Relaxed structures: CaSnO3

In CaSnO3, every Sn atom was replaced by Zr, Ru or Hf. Each began in the structure of CaSnO3, and the atoms and the lattice relaxed within its symmetry.

CaSnO3 (Pm-3m), unstable to distortion according to a learned potential, relaxed in PW91 (Quantum ESPRESSO):
{"group": "Pm-3m", "cell": {"a": 4.066}, "sites": [["Ca", "1a", 0, 0, 0], ["O", "3c", 0, 0.5, 0.5], ["Sn", "1b", 0.5, 0.5, 0.5]]}

CaSnO3 (Pm-3m), unstable to distortion according to a learned potential, relaxed in RPBE (SIESTA):
{"group": "Pm-3m", "cell": {"a": 4.119}, "sites": [["Ca", "1a", 0, 0, 0], ["O", "3c", 0, 0.5, 0.5], ["Sn", "1b", 0.5, 0.5, 0.5]]}

CaZrO3 (Pm-3m), unstable to distortion according to a learned potential, relaxed in RPBE (SIESTA):
{"group": "Pm-3m", "cell": {"a": 4.165}, "sites": [["Ca", "1a", 0, 0, 0], ["O", "3c", 0, 0.5, 0.5], ["Zr", "1b", 0.5, 0.5, 0.5]]}

CaRuO3 (Pm-3m), spin-polarized, unstable to distortion according to a learned potential, relaxed in RPBE (SIESTA):
{"group": "Pm-3m", "cell": {"a": 3.959}, "sites": [["Ca", "1a", 0, 0, 0], ["O", "3c", 0, 0.5, 0.5], ["Ru", "1b", 0.5, 0.5, 0.5]]}

CaHfO3 (Pm-3m), unstable to distortion according to a learned potential, relaxed in PW91 (Quantum ESPRESSO):
{"group": "Pm-3m", "cell": {"a": 4.099}, "sites": [["Ca", "1a", 0, 0, 0], ["Hf", "1b", 0.5, 0.5, 0.5], ["O", "3c", 0, 0.5, 0.5]]}

CaHfO3 (Pm-3m), unstable to distortion according to a learned potential, relaxed in RPBE (SIESTA):
{"group": "Pm-3m", "cell": {"a": 4.137}, "sites": [["Ca", "1a", 0, 0, 0], ["Hf", "1b", 0.5, 0.5, 0.5], ["O", "3c", 0, 0.5, 0.5]]}

CaRuO3 (Pm-3m), held on the lattice of CaSnO3, spin-polarized, relaxed in PBE (VASP):
{"group": "Pm-3m", "cell": {"a": 4.066}, "sites": [["Ca", "1a", 0, 0, 0], ["O", "3c", 0, 0.5, 0.5], ["Ru", "1b", 0.5, 0.5, 0.5]]}

CaRuO3 (Pm-3m), held on the lattice of CaSnO3, spin-polarized, relaxed in RPBE (SIESTA):
{"group": "Pm-3m", "cell": {"a": 4.119}, "sites": [["Ca", "1a", 0, 0, 0], ["O", "3c", 0, 0.5, 0.5], ["Ru", "1b", 0.5, 0.5, 0.5]]}
